Relaxed structures: In2TeSe

Sheets with different numbers of (0001) layers were taken from layered In2TeSe, stacked as in the bulk. Indices refer to the conventional cell of the ordered crystal (R3m). Each sheet stands free in vacuum, and its atoms and in-plane lattice relaxed.

A sheet of In2TeSe (R3m), 2 layers, relaxed in PBE+D3(BJ) (VASP):
8
Lattice="4.176 0 0 -2.088 3.6165 0 0 0 27.0667" pbc="T T F"
Se 0 0 6.469
In 2.088 1.206 7.681
In 2.088 1.206 10.474
Te 0 0 11.957
Te 2.088 1.206 15.112
In 0 2.411 16.591
In 0 2.411 19.384
Se 2.088 1.206 20.596
